Orthorhombic RbTl3I4 from first principles

The starting structure is a calculated one from the Alexandria database (agm006021548).

Method
We optimised the atoms and lattice with plane-wave HSE06 in VASP, keeping the symmetry. We then ran evGW@r2SCAN (VASP) on the result. For comparison we relaxed it with r2SCAN (VASP).

Computing times, on virtual CPUs of a shared Intel Xeon server
Method | k-points | One run
HSE06 (VASP) | 2×2×3 | not given
r2SCAN (VASP) | 3×3×5 | not given
rSCAN (GPAW) | 3×3×5 | 3.9 min on 4 CPUs
DSH (VASP) | 2×2×3 | not given
evGW@r2SCAN (VASP) | 2×2×2 | not given
evGW+BSE (VASP) | 3×3×5 | not given
One run is the wall time to compute the 8-atom cell from scratch, at fixed geometry with those k-points, plus any analysis of its bands, orbitals and charges, which differs between methods. One run of DSH (VASP) leaves out the run for its permittivity. Semilocal runs correct the energies, forces and stresses of HSE06 (VASP) for a coarse k-mesh, and a single run's time leaves them out. The time of a method with +BSE in its name includes its semilocal bands and screening, but not the run whose gap it borrows.

The evGW@r2SCAN gap is rough, as its basis and k-mesh aren't fully converged. evGW@r2SCAN tends to overestimate gaps. Spin-orbit coupling is left out of the properties listed below, though the crystal holds I and Tl. The formation energy's elemental references include the I2 molecule. The HSE06 k-mesh is coarse, which can put its gap about 0.05 eV off.

Properties
Property | Method and value
Band gap (eV) | HSE06 gives 3.15, evGW@r2SCAN gives 4.38, r2SCAN gives 2.78
Formation energy (eV/atom) | HSE06 gives −1.026, r2SCAN gives −1.112
Volume per atom (Å³) | HSE06 gives 46.53, r2SCAN gives 45.51
Bulk modulus (GPa) | HSE06 gives 13, r2SCAN gives 15
Shear modulus (GPa) | HSE06 gives 6, r2SCAN gives 6
Debye temperature from elasticity (K) | HSE06 gives 95, r2SCAN gives 98

In HSE06 the valence edge is mainly I p and Tl s; the conduction edge is mainly Tl p and I s. The machine-learned potential SevenNet-0 disagrees on the Debye temperature from elasticity, giving 67 K. Excitons were added by the Bethe-Salpeter equation (evGW+BSE, in VASP), on r2SCAN bands moved rigidly to the gap of evGW@r2SCAN. The equation's k-mesh and limited bands can put its refractive index 5% off, or 10% near the absorption edge. Too narrow a borrowed gap puts the excitons too low by as much, and an index too high. In evGW+BSE, the mean refractive index at 589 nm is 2.21.

Stability
At 0 K, PBEsol in the program VASP finds no imaginary vibration at the zone centre, though the machine-learned potential SevenNet-0 finds a vibration that is very soft or unstable.

Structure
Orthorhombic, Cmmm (No. 65), with a = 10.175 Å, b = 14.383 Å, c = 5.086 Å
Rb 2a (0, 0, 0)
I 4h (0.2572, 0, 1/2), 4i (0, 0.2534, 0)
Tl 2b (0, 1/2, 0), 4f (1/4, 1/4, 1/2)